Computed properties of La2Ni4CuSi3 (P-4m2)

The starting structure is a calculated one from the Alexandria database (agm004520490).

How was it computed?
VASP relaxed the cell in r2SCAN, with PBE PAW potentials (Si, Ni, Cu, La), a 500 eV cutoff, Gaussian smearing of 0.1 eV. That geometry also served for the hybrid HSE06 (VASP) and all-electron LDA+SOC (Elk). A copy was also relaxed with PBEsol (VASP).

Computing times, on virtual CPUs of a shared Intel Xeon server
Method | k-points | One run
r2SCAN (VASP) | 8×8×4 | not given
PBEsol (VASP) | 8×8×4 | not given
LDA+SOC (Elk) | 8×8×4 | 2.1 h on 8 CPUs
LAK (VASP) | 8×8×4 | not given
MS1 (VASP) | 8×8×4 | not given
HSE06 (VASP) | 8×8×4 | not given
One run is the wall time to compute the 10-atom cell from scratch, at fixed geometry with those k-points, plus any analysis of its bands, orbitals and charges, which differs between methods. HSE06 (VASP) takes its exact exchange from every second k-point along each axis.

The properties listed below are for a state with no moment on Ni. Optical values are for the mean permittivity over polarisations, from direct transitions, broadened by 0.1 eV or more, and lack excitons, local fields and phonons. They have a k-mesh of their own (12×12×6), which can leave them a few per cent off. Free electrons have Gaussian fillings of 0.2 eV here, and an assumed damping of 0.1 eV. In tests on known metals, the reflectance of orange or red light was typically 5 points off, but up to 30 in coloured ones such as copper and gold. In tests on known crystals, the index and extinction at 193 nm were typically 0.1 off, and at times 0.6. HSE06 tends to make a metal's bands too wide and its moments too large, so a GGA is often nearer to measurement. The density of states is a broadened average over interpolated bands, and can be 20% or more from the value at the Fermi level itself. The k-mesh alone can make changes of about 3% in the density of states, so its trend here is hardly resolved.

What does the calculation predict?
Property | r2SCAN | HSE06 | PBEsol | LDA+SOC
Formation energy (eV/atom) | −0.648 | n/a | −0.679 | n/a
Volume per atom (Å³) | 16.08 | n/a | 15.71 | n/a
Reflectance at 589 nm (%) | 53.7 | n/a | 53.4 | n/a
Refractive index at 589 nm | 2.54 | n/a | 2.48 | n/a
Extinction coefficient at 193 nm | 1.93 | n/a | 1.86 | n/a
Density of states at E_F (states/eV per atom) | 0.65 | 0.45 | 0.71 | 0.72

It has no band gap in r2SCAN. It has none in HSE06 either.

What is known of its stability?
At 0 K, the machine-learned potential SevenNet-0 finds no imaginary vibration in a supercell of 40 atoms.

Where are the atoms?
Tetragonal, P-4m2 (No. 115), with a = 4.116 Å, c = 9.489 Å
Si 1d (0, 0, 1/2), 2g (1/2, 0, 0.121)
Ni 1a (0, 0, 0), 1b (1/2, 1/2, 0), 2g (1/2, 0, 0.371)
Cu 1c (1/2, 1/2, 1/2)
La 2g (0, 1/2, 0.253)